Relaxed structures: Ga2Al2PSb3

In Ga2Al2PSb3, every P atom was replaced by N or As. Each began in the structure of Ga2Al2PSb3, and the atoms and the lattice relaxed within its symmetry.

Ga2Al2PSb3 (Pm), relaxed in PBE (SIESTA):
{"group": "Pm", "cell": {"a": 7.043, "b": 4.288, "c": 7.429, "beta": 90.03}, "sites": [["Al", "1a", 0.011, 0, 0.8352], ["Al", "1b", 0.9672, 0.5, 0.334], ["Ga", "1a", 0.5081, 0, 0.1861], ["Ga", "1b", 0.5112, 0.5, 0.6439], ["P", "1b", 0.6228, 0.5, 0.3318], ["Sb", "1a", 0.1216, 0, 0.1767], ["Sb", "1a", 0.6293, 0, 0.8338], ["Sb", "1b", 0.1293, 0.5, 0.6585]]}

Ga2Al2NSb3 (Pm), unstable to distortion according to a learned potential, relaxed in PBE (SIESTA):
{"group": "Pm", "cell": {"a": 6.711, "b": 4.129, "c": 7.232, "beta": 90.68}, "sites": [["Al", "1a", 0.0286, 0, 0.8385], ["Al", "1b", 0.909, 0.5, 0.3325], ["Ga", "1a", 0.5276, 0, 0.2223], ["Ga", "1b", 0.5314, 0.5, 0.6022], ["N", "1b", 0.6247, 0.5, 0.3383], ["Sb", "1a", 0.1129, 0, 0.1925], ["Sb", "1a", 0.6311, 0, 0.8351], ["Sb", "1b", 0.135, 0.5, 0.6386]]}

Ga2Al2AsSb3 (Pm), relaxed in PBEsol (VASP):
{"group": "Pm", "cell": {"a": 7.004, "b": 4.253, "c": 7.366, "beta": 90.03}, "sites": [["Al", "1a", 0.0073, 0, 0.8349], ["Al", "1b", 0.977, 0.5, 0.3336], ["As", "1b", 0.6217, 0.5, 0.3317], ["Ga", "1a", 0.5054, 0, 0.1796], ["Ga", "1b", 0.5072, 0.5, 0.6516], ["Sb", "1a", 0.1251, 0, 0.174], ["Sb", "1a", 0.6268, 0, 0.8337], ["Sb", "1b", 0.1297, 0.5, 0.6609]]}

Ga2Al2AsSb3 (Pm), relaxed in PBE (SIESTA):
{"group": "Pm", "cell": {"a": 7.119, "b": 4.333, "c": 7.502, "beta": 90.01}, "sites": [["Al", "1a", 0.007, 0, 0.8344], ["Al", "1b", 0.9792, 0.5, 0.3337], ["As", "1b", 0.6241, 0.5, 0.3322], ["Ga", "1a", 0.5051, 0, 0.1792], ["Ga", "1b", 0.5067, 0.5, 0.6524], ["Sb", "1a", 0.1227, 0, 0.1731], ["Sb", "1a", 0.6281, 0, 0.8336], ["Sb", "1b", 0.1275, 0.5, 0.6615]]}

Ga2Al2AsSb3 (Pm), held on the lattice of Ga2Al2PSb3, relaxed in PBEsol (VASP):
{"group": "Pm", "cell": {"a": 6.933, "b": 4.212, "c": 7.299, "beta": 90.07}, "sites": [["Al", "1a", 0.0075, 0, 0.8352], ["Al", "1b", 0.9764, 0.5, 0.3334], ["As", "1b", 0.6211, 0.5, 0.3313], ["Ga", "1a", 0.5056, 0, 0.1797], ["Ga", "1b", 0.5075, 0.5, 0.6514], ["Sb", "1a", 0.1256, 0, 0.1744], ["Sb", "1a", 0.6266, 0, 0.8341], ["Sb", "1b", 0.1299, 0.5, 0.6607]]}

Ga2Al2AsSb3 (Pm), held on the lattice of Ga2Al2PSb3, relaxed in PBE (SIESTA):
{"group": "Pm", "cell": {"a": 7.041, "b": 4.289, "c": 7.43, "beta": 90.03}, "sites": [["Al", "1a", 0.0074, 0, 0.8347], ["Al", "1b", 0.9787, 0.5, 0.3335], ["As", "1b", 0.6235, 0.5, 0.3317], ["Ga", "1a", 0.5051, 0, 0.1793], ["Ga", "1b", 0.5069, 0.5, 0.6522], ["Sb", "1a", 0.1233, 0, 0.1733], ["Sb", "1a", 0.6279, 0, 0.834], ["Sb", "1b", 0.1277, 0.5, 0.6613]]}
